Relaxed structures: Ga5P3As2

In Ga5P3As2, a fraction x of the P atoms was replaced by N. Every composition used one cell of 20 atoms with 6 of these sites, and the atoms and the lattice relaxed.

Ga5P3As2 (Cm), relaxed in PBE (VASP):
{"group": "Cm", "cell": {"a": 6.86, "b": 3.963, "c": 16.345, "beta": 98.03}, "sites": [["As", "2a", 0.351, 0.5, 0.5534], ["As", "2a", 0.4487, 0, 0.3462], ["Ga", "2a", 0.1009, 0.5, 0.8024], ["Ga", "2a", 0.2024, 0, 0.6075], ["Ga", "2a", 0.3001, 0.5, 0.4002], ["Ga", "2a", 0.3976, 0, 0.1927], ["Ga", "2a", 0.4992, 0.5, 0.9976], ["P", "2a", 0.0484, 0, 0.1452], ["P", "2a", 0.15, 0.5, 0.95], ["P", "2a", 0.2516, 0, 0.7548]]}

Ga5PN2As2 (Cm), relaxed in PBE (VASP):
{"group": "Cm", "cell": {"a": 6.423, "b": 3.703, "c": 15.448, "beta": 97.97}, "sites": [["As", "2a", 0.0552, 0.5, 0.6653], ["As", "2a", 0.146, 0, 0.4385], ["Ga", "2a", 0.1094, 0.5, 0.8286], ["Ga", "2a", 0.1998, 0, 0.5984], ["Ga", "2a", 0.2896, 0.5, 0.3687], ["Ga", "2a", 0.4015, 0, 0.205], ["Ga", "2a", 0.4973, 0.5, 0.9919], ["N", "2a", 0.247, 0.5, 0.241], ["N", "2a", 0.4543, 0.5, 0.8624], ["P", "2a", 0.3499, 0, 0.0501]]}

Ga5N3As2 (Cm), relaxed in PBE (VASP):
{"group": "Cm", "cell": {"a": 6.124, "b": 3.541, "c": 14.989, "beta": 97.78}, "sites": [["As", "2a", 0.3553, 0.5, 0.5672], ["As", "2a", 0.4418, 0, 0.326], ["Ga", "2a", 0.1057, 0.5, 0.8167], ["Ga", "2a", 0.2153, 0, 0.6464], ["Ga", "2a", 0.3012, 0.5, 0.4034], ["Ga", "2a", 0.3856, 0, 0.1566], ["Ga", "2a", 0.4958, 0.5, 0.9871], ["N", "2a", 0.0403, 0, 0.1206], ["N", "2a", 0.1497, 0.5, 0.9488], ["N", "2a", 0.2593, 0, 0.7774]]}
